Crystal record: HfTi3In2Al2 (I4mm)

This crystal was derived from Ti2InAl (P4/mmm) by replacing 25% of the Ti by Hf in an ordered pattern.

Method
r2SCAN: meta-GGA DFT (our DFT code), gave the structure
PBEsol: plane-wave DFT (our DFT code), relaxed for itself
RPA@r2SCAN: random-phase approximation (VASP), at the r2SCAN geometry
PET-OMAD-S: machine-learned potential, relaxed for itself

Computing times, on virtual CPUs of a shared AMD EPYC server
Method | k-points | One run
r2SCAN (our DFT code) | 9×9×9 | 1.7 min on 1 CPU
PBEsol (our DFT code) | 9×9×9 | 57 s on 1 CPU
r2SCAN+rVV10+SOC (our DFT code) | 9×9×9 | 3.3 min on 4 CPUs
RPA@r2SCAN (VASP) | n/a | not given
PET-OMAD-S | n/a | under 1 s on 1 CPU
One run is the wall time to compute the 8-atom cell from scratch, at fixed geometry with those k-points, plus any analysis of its bands, orbitals and charges, which differs between methods. The RPA's time for a cell covers about twenty starts of its program, on the primitive cell and several k-meshes, which count as one run.

The RPA's numerical error is about 5 meV per atom in a crystal with a clear gap and 15 in one without, or at times three times that, so it doesn't resolve smaller differences. The density of states is a broadened average over interpolated bands, and can be 20% or more from the value at the Fermi level itself.

Structure
Tetragonal, I4mm (No. 107), with a = 4.142 Å, c = 16.887 Å
Al 4b (0, 1/2, 0.2528)
Hf 2a (0, 0, 0.1342)
Ti 2a (0, 0, 0.6354), 2a (0, 0, 0.3645), 2a (0, 0, 0.8661)
In 4b (0, 1/2, 0.4971)

Properties
Property | Method and value
Formation energy (eV/atom) | r2SCAN gives −0.353, PBEsol gives −0.317, RPA@r2SCAN gives −0.309, PET-OMAD-S gives −0.307
Volume per atom (Å³) | r2SCAN gives 18.11, PBEsol gives 17.71, PET-OMAD-S gives 17.74
Bulk modulus (GPa) | r2SCAN gives 112, PBEsol gives 113, PET-OMAD-S gives 106
Density of states within 0.4 eV of E_F (states/eV per atom) | r2SCAN gives 0.71, PBEsol gives 0.78
Shear modulus (GPa) | r2SCAN gives 65, PBEsol gives 61, PET-OMAD-S gives 55
Debye temperature from elasticity (K) | r2SCAN gives 384, PBEsol gives 374, PET-OMAD-S gives 355

It has no band gap in r2SCAN, and the states at the Fermi level are mainly Ti d.

Stability
At 0 K, PBEsol finds no imaginary vibration at the zone centre. Its r2SCAN energy of mixing from Ti2InAl and Hf2InAl in the P4/mmm structure is +4 meV/atom. In RPA@r2SCAN (VASP), at the r2SCAN geometry, this crystal's energy of mixing from Ti2InAl and Hf2InAl in the P4/mmm structure is 1.6 meV/atom. Between two structures, the frozen 4f shell of Hf can add up to 5 meV per atom for each 1% by which their volumes differ.